Computed properties of V3MoB4 (Pm)

V3MoB4 was built from VB (Pnma) by replacing 25% of the V by Mo in an ordered pattern.

The DFT code relaxed the cell in r2SCAN, with the DFT code's soft PAW datasets, plane waves to 500 eV, Gaussian smearing of 0.1 eV. A copy was also relaxed with the machine-learned potential SevenNet-0.

Computing times, on virtual CPUs of a shared AMD EPYC server
Method | k-points | One run
r2SCAN | 7×13×9 | 2.1 min on 1 CPU
SevenNet-0 | n/a | under 1 s on 1 CPU
One run is the wall time to compute the 8-atom cell from scratch, at fixed geometry with those k-points, plus any analysis of its bands, orbitals and charges, which differs between methods.

The density of states is a broadened average over interpolated bands, and can be 20% or more from the value at the Fermi level itself.

Formation energy (eV/atom): r2SCAN gives −0.820, SevenNet-0 gives −0.779
Volume per atom (Å³): r2SCAN gives 9.34, SevenNet-0 gives 9.51
Bulk modulus (GPa): r2SCAN gives 297, SevenNet-0 gives 279
Density of states within 0.4 eV of E_F (states/eV per atom): r2SCAN gives 0.36
Shear modulus (GPa): r2SCAN gives 236, SevenNet-0 gives 97
Debye temperature from elasticity (K): r2SCAN gives 940, SevenNet-0 gives 617

It has no band gap in r2SCAN, and the states at the Fermi level are mainly V d.

At 0 K, PBEsol in a DFT program finds no imaginary vibration at the zone centre. Its r2SCAN energy of mixing from VB and MoB in the Pnma structure is −17 meV/atom.

The crystal is monoclinic (Pm). Its primitive cell in extended XYZ format, in Å:
8
Lattice="5.7123 0 -0.0165 0 3.0047 0 -0.0125 0 4.3539" pbc="T T T"
B 0.17 0.751 2.661
B 5.475 2.254 1.728
B 2.702 2.254 0.444
B 3.064 0.751 3.86
Mo 0.989 0.751 0.523
V 4.691 2.254 3.805
V 1.873 2.254 2.684
V 3.834 0.751 1.646